Relaxed structures: TiCl2

In a sheet of TiCl2, one Ti atom in 12 was replaced by Sc, V or Zr. All runs used one cell of 36 atoms, in which the atoms and the in-plane lattice relaxed.

A sheet of TiCl2, relaxed in r2SCAN:
36
Lattice="9.7948 5.655 0 -9.7948 5.655 0 0 0 16.1967" pbc="T T F"
Cl -1.632 0.943 6.519
Cl 1.632 0.943 6.519
Cl -6.53 3.77 6.519
Cl -3.265 3.77 6.519
Cl 0 3.77 6.519
Cl 3.265 3.77 6.519
Cl 6.53 3.77 6.519
Cl -4.897 6.598 6.519
Cl -1.632 6.598 6.519
Cl 1.632 6.598 6.519
Cl 4.897 6.598 6.519
Cl 0 9.425 6.519
Ti 0 0 8.098
Ti -4.897 2.828 8.098
Ti -1.632 2.828 8.098
Ti 1.632 2.828 8.098
Ti 4.897 2.828 8.098
Ti -6.53 5.655 8.098
Ti -3.265 5.655 8.098
Ti 0 5.655 8.098
Ti 3.265 5.655 8.098
Ti 6.53 5.655 8.098
Ti -1.632 8.483 8.098
Ti 1.632 8.483 8.098
Cl -1.632 0.943 9.678
Cl 1.632 0.943 9.678
Cl -6.53 3.77 9.678
Cl -3.265 3.77 9.678
Cl 0 3.77 9.678
Cl 3.265 3.77 9.678
Cl 6.53 3.77 9.678
Cl -4.897 6.598 9.678
Cl -1.632 6.598 9.678
Cl 1.632 6.598 9.678
Cl 4.897 6.598 9.678
Cl 0 9.425 9.678

A sheet of TiCl2, relaxed in PBEsol:
36
Lattice="9.6516 5.5724 0 -9.6516 5.5724 0 0 0 16.1967" pbc="T T F"
Cl -1.609 0.929 6.533
Cl 1.609 0.929 6.533
Cl -6.434 3.715 6.533
Cl -3.217 3.715 6.533
Cl 0 3.715 6.533
Cl 3.217 3.715 6.533
Cl 6.434 3.715 6.533
Cl -4.826 6.501 6.533
Cl -1.609 6.501 6.533
Cl 1.609 6.501 6.533
Cl 4.826 6.501 6.533
Cl 0 9.287 6.533
Ti 0 0 8.098
Ti -4.826 2.786 8.098
Ti -1.609 2.786 8.098
Ti 1.609 2.786 8.098
Ti 4.826 2.786 8.098
Ti -6.434 5.572 8.098
Ti -3.217 5.572 8.098
Ti 0 5.572 8.098
Ti 3.217 5.572 8.098
Ti 6.434 5.572 8.098
Ti -1.609 8.359 8.098
Ti 1.609 8.359 8.098
Cl -1.609 0.929 9.663
Cl 1.609 0.929 9.663
Cl -6.434 3.715 9.663
Cl -3.217 3.715 9.663
Cl 0 3.715 9.663
Cl 3.217 3.715 9.663
Cl 6.434 3.715 9.663
Cl -4.826 6.501 9.663
Cl -1.609 6.501 9.663
Cl 1.609 6.501 9.663
Cl 4.826 6.501 9.663
Cl 0 9.287 9.663

A sheet of TiCl2, relaxed in r2SCAN+D3(BJ):
36
Lattice="9.7495 5.6289 0 -9.7495 5.6289 0 0 0 16.1967" pbc="T T F"
Cl -1.625 0.938 6.517
Cl 1.625 0.938 6.517
Cl -6.5 3.753 6.517
Cl -3.25 3.753 6.517
Cl 0 3.753 6.517
Cl 3.25 3.753 6.517
Cl 6.5 3.753 6.517
Cl -4.875 6.567 6.517
Cl -1.625 6.567 6.517
Cl 1.625 6.567 6.517
Cl 4.875 6.567 6.517
Cl 0 9.381 6.517
Ti 0 0 8.098
Ti -4.875 2.814 8.098
Ti -1.625 2.814 8.098
Ti 1.625 2.814 8.098
Ti 4.875 2.814 8.098
Ti -6.5 5.629 8.098
Ti -3.25 5.629 8.098
Ti 0 5.629 8.098
Ti 3.25 5.629 8.098
Ti 6.5 5.629 8.098
Ti -1.625 8.443 8.098
Ti 1.625 8.443 8.098
Cl -1.625 0.938 9.679
Cl 1.625 0.938 9.679
Cl -6.5 3.753 9.679
Cl -3.25 3.753 9.679
Cl 0 3.753 9.679
Cl 3.25 3.753 9.679
Cl 6.5 3.753 9.679
Cl -4.875 6.567 9.679
Cl -1.625 6.567 9.679
Cl 1.625 6.567 9.679
Cl 4.875 6.567 9.679
Cl 0 9.381 9.679

A sheet of TiCl2, relaxed in HISS:
36
Lattice="9.6745 5.5856 0 -9.6745 5.5856 0 0 0 16.1967" pbc="T T F"
Cl -1.612 0.931 6.526
Cl 1.612 0.931 6.526
Cl -6.45 3.724 6.526
Cl -3.225 3.724 6.526
Cl 0 3.724 6.526
Cl 3.225 3.724 6.526
Cl 6.45 3.724 6.526
Cl -4.837 6.516 6.526
Cl -1.612 6.516 6.526
Cl 1.612 6.516 6.526
Cl 4.837 6.516 6.526
Cl 0 9.309 6.526
Ti 0 0 8.098
Ti -4.837 2.793 8.098
Ti -1.612 2.793 8.098
Ti 1.612 2.793 8.098
Ti 4.837 2.793 8.098
Ti -6.45 5.586 8.098
Ti -3.225 5.586 8.098
Ti 0 5.586 8.098
Ti 3.225 5.586 8.098
Ti 6.45 5.586 8.098
Ti -1.612 8.378 8.098
Ti 1.612 8.378 8.098
Cl -1.612 0.931 9.671
Cl 1.612 0.931 9.671
Cl -6.45 3.724 9.671
Cl -3.225 3.724 9.671
Cl 0 3.724 9.671
Cl 3.225 3.724 9.671
Cl 6.45 3.724 9.671
Cl -4.837 6.516 9.671
Cl -1.612 6.516 9.671
Cl 1.612 6.516 9.671
Cl 4.837 6.516 9.671
Cl 0 9.309 9.671

A sheet of TiCl2, relaxed in HSE06:
36
Lattice="9.7095 5.6058 0 -9.7095 5.6058 0 0 0 16.1967" pbc="T T F"
Cl -1.618 0.934 6.523
Cl 1.618 0.934 6.523
Cl -6.473 3.737 6.523
Cl -3.236 3.737 6.523
Cl 0 3.737 6.523
Cl 3.236 3.737 6.523
Cl 6.473 3.737 6.523
Cl -4.855 6.54 6.523
Cl -1.618 6.54 6.523
Cl 1.618 6.54 6.523
Cl 4.855 6.54 6.523
Cl 0 9.343 6.523
Ti 0 0 8.098
Ti -4.855 2.803 8.098
Ti -1.618 2.803 8.098
Ti 1.618 2.803 8.098
Ti 4.855 2.803 8.098
Ti -6.473 5.606 8.098
Ti -3.236 5.606 8.098
Ti 0 5.606 8.098
Ti 3.236 5.606 8.098
Ti 6.473 5.606 8.098
Ti -1.618 8.409 8.098
Ti 1.618 8.409 8.098
Cl -1.618 0.934 9.673
Cl 1.618 0.934 9.673
Cl -6.473 3.737 9.673
Cl -3.236 3.737 9.673
Cl 0 3.737 9.673
Cl 3.236 3.737 9.673
Cl 6.473 3.737 9.673
Cl -4.855 6.54 9.673
Cl -1.618 6.54 9.673
Cl 1.618 6.54 9.673
Cl 4.855 6.54 9.673
Cl 0 9.343 9.673

Sc substituting for Ti in a sheet of TiCl2, 1 in 12, relaxed in r2SCAN:
36
Lattice="9.8415 5.682 0 -9.8415 5.682 0 0 0 16.1967" pbc="T T F"
Cl -1.688 0.975 6.496
Cl 1.688 0.975 6.496
Cl -6.556 3.785 6.521
Cl -3.29 3.797 6.517
Cl 0 3.794 6.521
Cl 3.29 3.797 6.517
Cl 6.556 3.785 6.521
Cl -4.908 6.633 6.517
Cl -1.643 6.616 6.517
Cl 1.643 6.616 6.517
Cl 4.908 6.633 6.517
Cl 0 9.415 6.496
Sc 0 0 8.098
Ti -4.924 2.843 8.098
Ti 4.924 2.843 8.098
Ti -1.652 2.874 8.098
Ti 1.652 2.874 8.098
Ti -6.526 5.675 8.098
Ti -3.281 5.682 8.098
Ti 0 5.678 8.098
Ti 3.281 5.682 8.098
Ti 6.526 5.675 8.098
Ti -1.663 8.496 8.098
Ti 1.663 8.496 8.098
Cl -1.688 0.975 9.701
Cl 1.688 0.975 9.701
Cl -6.556 3.785 9.676
Cl -3.29 3.797 9.68
Cl 0 3.794 9.676
Cl 3.29 3.797 9.68
Cl 6.556 3.785 9.676
Cl -4.908 6.633 9.68
Cl -1.643 6.616 9.68
Cl 1.643 6.616 9.68
Cl 4.908 6.633 9.68
Cl 0 9.415 9.701

Sc substituting for Ti in a sheet of TiCl2, 1 in 12, relaxed in PBEsol:
36
Lattice="9.6925 5.596 0 -9.6925 5.596 0 0 0 16.1967" pbc="T T F"
Cl -1.668 0.963 6.506
Cl 1.668 0.963 6.506
Cl -6.46 3.73 6.537
Cl -3.243 3.74 6.53
Cl 0 3.733 6.537
Cl 3.243 3.74 6.53
Cl 6.46 3.73 6.537
Cl -4.832 6.534 6.53
Cl -1.618 6.514 6.53
Cl 1.618 6.514 6.53
Cl 4.832 6.534 6.53
Cl 0 9.266 6.506
Sc 0 0 8.098
Ti -4.85 2.8 8.098
Ti -1.632 2.825 8.098
Ti 1.632 2.825 8.098
Ti 4.85 2.8 8.098
Ti -6.429 5.597 8.098
Ti -3.231 5.596 8.098
Ti 0 5.591 8.098
Ti 3.231 5.596 8.098
Ti 6.429 5.597 8.098
Ti -1.631 8.366 8.098
Ti 1.631 8.366 8.098
Cl -1.668 0.963 9.69
Cl 1.668 0.963 9.69
Cl -6.46 3.73 9.659
Cl -3.243 3.74 9.666
Cl 0 3.733 9.659
Cl 3.243 3.74 9.666
Cl 6.46 3.73 9.659
Cl -4.832 6.534 9.666
Cl -1.618 6.514 9.666
Cl 1.618 6.514 9.666
Cl 4.832 6.534 9.666
Cl 0 9.266 9.69

Sc substituting for Ti in a sheet of TiCl2, 1 in 12, relaxed in r2SCAN+D3(BJ):
36
Lattice="9.7958 5.6556 0 -9.7958 5.6556 0 0 0 16.1967" pbc="T T F"
Cl -1.68 0.97 6.494
Cl 1.68 0.97 6.494
Cl -6.526 3.768 6.52
Cl -3.275 3.779 6.515
Cl 0 3.776 6.52
Cl 3.275 3.779 6.515
Cl 6.526 3.768 6.52
Cl -4.886 6.602 6.515
Cl -1.635 6.586 6.515
Cl 1.635 6.586 6.515
Cl 4.886 6.602 6.515
Cl 0 9.372 6.494
Sc 0 0 8.098
Ti -4.901 2.829 8.098
Ti 4.901 2.829 8.098
Ti -1.644 2.86 8.098
Ti 1.644 2.86 8.098
Ti -6.497 5.649 8.098
Ti 6.497 5.649 8.098
Ti -3.265 5.656 8.098
Ti 0 5.652 8.098
Ti 3.265 5.656 8.098
Ti -1.655 8.457 8.098
Ti 1.655 8.457 8.098
Cl -1.68 0.97 9.703
Cl 1.68 0.97 9.703
Cl -6.526 3.768 9.677
Cl -3.275 3.779 9.681
Cl 0 3.776 9.677
Cl 3.275 3.779 9.681
Cl 6.526 3.768 9.677
Cl -4.886 6.602 9.681
Cl -1.635 6.586 9.681
Cl 1.635 6.586 9.681
Cl 4.886 6.602 9.681
Cl 0 9.372 9.703

V substituting for Ti in a sheet of TiCl2, 1 in 12, spin-polarized, relaxed in r2SCAN:
36
Lattice="9.9632 5.7523 0 -9.9632 5.7523 0 0 0 16.1967" pbc="T T F"
Cl -1.651 0.953 6.534
Cl 1.651 0.953 6.534
Cl -6.646 3.837 6.53
Cl 0 3.83 6.53
Cl 6.646 3.837 6.53
Cl -3.341 3.851 6.51
Cl 3.341 3.851 6.51
Cl -4.957 6.72 6.51
Cl -1.664 6.685 6.51
Cl 1.664 6.685 6.51
Cl 4.957 6.72 6.51
Cl 0 9.599 6.534
V 0 0 8.098
Ti -4.987 2.879 8.098
Ti -1.72 2.9 8.098
Ti 1.72 2.9 8.098
Ti 4.987 2.879 8.098
Ti 0 5.746 8.098
Ti -6.592 5.792 8.098
Ti -3.321 5.752 8.098
Ti 3.321 5.752 8.098
Ti 6.592 5.792 8.098
Ti -1.651 8.565 8.098
Ti 1.651 8.565 8.098
Cl -1.651 0.953 9.662
Cl 1.651 0.953 9.662
Cl -6.646 3.837 9.667
Cl 0 3.83 9.667
Cl 6.646 3.837 9.667
Cl -3.341 3.851 9.686
Cl 3.341 3.851 9.686
Cl -4.957 6.72 9.686
Cl -1.664 6.685 9.686
Cl 1.664 6.685 9.686
Cl 4.957 6.72 9.686
Cl 0 9.599 9.662

V substituting for Ti in a sheet of TiCl2, 1 in 12, spin-polarized, relaxed in PBEsol:
36
Lattice="9.6294 5.5595 0 -9.6294 5.5595 0 0 0 16.1967" pbc="T T F"
Cl -1.58 0.912 6.54
Cl 1.58 0.912 6.54
Cl -6.413 3.703 6.528
Cl -3.203 3.704 6.529
Cl 0 3.713 6.528
Cl 3.203 3.704 6.529
Cl 6.413 3.703 6.528
Cl -4.82 6.482 6.529
Cl -1.606 6.493 6.529
Cl 1.606 6.493 6.529
Cl 4.82 6.482 6.529
Cl 0 9.295 6.54
V 0 0 8.098
Ti -4.807 2.775 8.098
Ti -1.598 2.779 8.098
Ti 1.598 2.779 8.098
Ti 4.807 2.775 8.098
Ti -6.423 5.553 8.098
Ti -3.21 5.56 8.098
Ti 0 5.568 8.098
Ti 3.21 5.56 8.098
Ti 6.423 5.553 8.098
Ti -1.608 8.346 8.098
Ti 1.608 8.346 8.098
Cl -1.58 0.912 9.656
Cl 1.58 0.912 9.656
Cl -6.413 3.703 9.669
Cl -3.203 3.704 9.667
Cl 0 3.713 9.669
Cl 3.203 3.704 9.667
Cl 6.413 3.703 9.669
Cl -4.82 6.482 9.667
Cl -1.606 6.493 9.667
Cl 1.606 6.493 9.667
Cl 4.82 6.482 9.667
Cl 0 9.295 9.656

Zr substituting for Ti in a sheet of TiCl2, 1 in 12, relaxed in r2SCAN:
36
Lattice="9.8359 5.6788 0 -9.8359 5.6788 0 0 0 16.1967" pbc="T T F"
Cl -1.699 0.981 6.47
Cl 1.699 0.981 6.47
Cl -6.552 3.783 6.52
Cl -3.285 3.793 6.521
Cl 0 3.792 6.52
Cl 3.285 3.793 6.521
Cl 6.552 3.783 6.52
Cl -4.909 6.627 6.521
Cl -1.643 6.616 6.521
Cl 1.643 6.616 6.521
Cl 4.909 6.627 6.521
Cl 0 9.396 6.47
Zr 0 0 8.098
Ti -4.92 2.84 8.098
Ti 4.92 2.84 8.098
Ti -1.641 2.856 8.098
Ti 1.641 2.856 8.098
Ti -6.542 5.672 8.098
Ti -3.279 5.679 8.098
Ti 0 5.677 8.098
Ti 3.279 5.679 8.098
Ti 6.542 5.672 8.098
Ti -1.653 8.508 8.098
Ti 1.653 8.508 8.098
Cl -1.699 0.981 9.727
Cl 1.699 0.981 9.727
Cl -6.552 3.783 9.677
Cl -3.285 3.793 9.675
Cl 0 3.792 9.677
Cl 3.285 3.793 9.675
Cl 6.552 3.783 9.677
Cl -4.909 6.627 9.675
Cl -1.643 6.616 9.675
Cl 1.643 6.616 9.675
Cl 4.909 6.627 9.675
Cl 0 9.396 9.727

Zr substituting for Ti in a sheet of TiCl2, 1 in 12, relaxed in PBEsol:
36
Lattice="9.6938 5.5967 0 -9.6938 5.5967 0 0 0 16.1967" pbc="T T F"
Cl -1.68 0.97 6.484
Cl 1.68 0.97 6.484
Cl -6.46 3.73 6.536
Cl -3.239 3.739 6.536
Cl 0 3.734 6.536
Cl 3.239 3.739 6.536
Cl 6.46 3.73 6.536
Cl -4.836 6.533 6.536
Cl -1.618 6.518 6.536
Cl 1.618 6.518 6.536
Cl 4.836 6.533 6.536
Cl 0 9.254 6.484
Zr 0 0 8.098
Ti -4.851 2.8 8.098
Ti -1.622 2.813 8.098
Ti 1.622 2.813 8.098
Ti 4.851 2.8 8.098
Ti -6.447 5.595 8.098
Ti -3.231 5.597 8.098
Ti 0 5.593 8.098
Ti 3.231 5.597 8.098
Ti 6.447 5.595 8.098
Ti -1.625 8.382 8.098
Ti 1.625 8.382 8.098
Cl -1.68 0.97 9.713
Cl 1.68 0.97 9.713
Cl -6.46 3.73 9.66
Cl -3.239 3.739 9.66
Cl 0 3.734 9.66
Cl 3.239 3.739 9.66
Cl 6.46 3.73 9.66
Cl -4.836 6.533 9.66
Cl -1.618 6.518 9.66
Cl 1.618 6.518 9.66
Cl 4.836 6.533 9.66
Cl 0 9.254 9.713

Zr substituting for Ti in a sheet of TiCl2, 1 in 12, relaxed in r2SCAN+D3(BJ):
36
Lattice="9.7909 5.6528 0 -9.7909 5.6528 0 0 0 16.1967" pbc="T T F"
Cl -1.691 0.976 6.467
Cl 1.691 0.976 6.467
Cl -6.522 3.765 6.518
Cl -3.27 3.776 6.52
Cl 0 3.775 6.518
Cl 3.27 3.776 6.52
Cl 6.522 3.765 6.518
Cl -4.886 6.597 6.52
Cl -1.635 6.586 6.52
Cl 1.635 6.586 6.52
Cl 4.886 6.597 6.52
Cl 0 9.353 6.467
Zr 0 0 8.098
Ti -4.897 2.827 8.098
Ti -1.635 2.843 8.098
Ti 1.635 2.843 8.098
Ti 4.897 2.827 8.098
Ti -6.512 5.647 8.098
Ti 6.512 5.647 8.098
Ti -3.264 5.653 8.098
Ti 0 5.651 8.098
Ti 3.264 5.653 8.098
Ti -1.645 8.469 8.098
Ti 1.645 8.469 8.098
Cl -1.691 0.976 9.729
Cl 1.691 0.976 9.729
Cl -6.522 3.765 9.678
Cl -3.27 3.776 9.677
Cl 0 3.775 9.678
Cl 3.27 3.776 9.677
Cl 6.522 3.765 9.678
Cl -4.886 6.597 9.677
Cl -1.635 6.586 9.677
Cl 1.635 6.586 9.677
Cl 4.886 6.597 9.677
Cl 0 9.353 9.729

Zr substituting for Ti in a sheet of TiCl2, 1 in 12, relaxed in HISS:
36
Lattice="9.7206 5.6122 0 -9.7206 5.6122 0 0 0 16.1967" pbc="T T F"
Cl -1.676 0.968 6.475
Cl 1.676 0.968 6.475
Cl -6.472 3.736 6.531
Cl -3.245 3.749 6.527
Cl 3.245 3.749 6.527
Cl 6.472 3.736 6.531
Cl 0 3.752 6.531
Cl -4.851 6.548 6.527
Cl -1.624 6.539 6.527
Cl 1.624 6.539 6.527
Cl 4.851 6.548 6.527
Cl 0 9.289 6.475
Zr 0 0 8.098
Ti -4.858 2.805 8.098
Ti -1.623 2.831 8.098
Ti 1.623 2.831 8.098
Ti 4.858 2.805 8.098
Ti -6.457 5.602 8.098
Ti -3.24 5.612 8.098
Ti 0 5.614 8.098
Ti 3.24 5.612 8.098
Ti 6.457 5.602 8.098
Ti -1.64 8.403 8.098
Ti 1.64 8.403 8.098
Cl -1.676 0.968 9.722
Cl 1.676 0.968 9.722
Cl -6.472 3.736 9.666
Cl -3.245 3.749 9.669
Cl 3.245 3.749 9.669
Cl 6.472 3.736 9.666
Cl 0 3.752 9.666
Cl -4.851 6.548 9.669
Cl -1.624 6.539 9.669
Cl 1.624 6.539 9.669
Cl 4.851 6.548 9.669
Cl 0 9.289 9.722

Zr substituting for Ti in a sheet of TiCl2, 1 in 12, relaxed in HSE06:
36
Lattice="9.7534 5.6311 0 -9.7534 5.6311 0 0 0 16.1967" pbc="T T F"
Cl -1.684 0.972 6.473
Cl 1.684 0.972 6.473
Cl -6.496 3.751 6.526
Cl -3.258 3.762 6.525
Cl 0 3.761 6.526
Cl 3.258 3.762 6.525
Cl 6.496 3.751 6.526
Cl -4.867 6.571 6.525
Cl -1.629 6.56 6.525
Cl 1.629 6.56 6.525
Cl 4.867 6.571 6.525
Cl 0 9.318 6.473
Zr 0 0 8.098
Ti -4.878 2.816 8.098
Ti -1.63 2.835 8.098
Ti 1.63 2.835 8.098
Ti 4.878 2.816 8.098
Ti -6.483 5.625 8.098
Ti -3.251 5.631 8.098
Ti 0 5.63 8.098
Ti 3.251 5.631 8.098
Ti 6.483 5.625 8.098
Ti -1.641 8.433 8.098
Ti 1.641 8.433 8.098
Cl -1.684 0.972 9.723
Cl 1.684 0.972 9.723
Cl -6.496 3.751 9.67
Cl -3.258 3.762 9.671
Cl 0 3.761 9.67
Cl 3.258 3.762 9.671
Cl 6.496 3.751 9.67
Cl -4.867 6.571 9.671
Cl -1.629 6.56 9.671
Cl 1.629 6.56 9.671
Cl 4.867 6.571 9.671
Cl 0 9.318 9.723
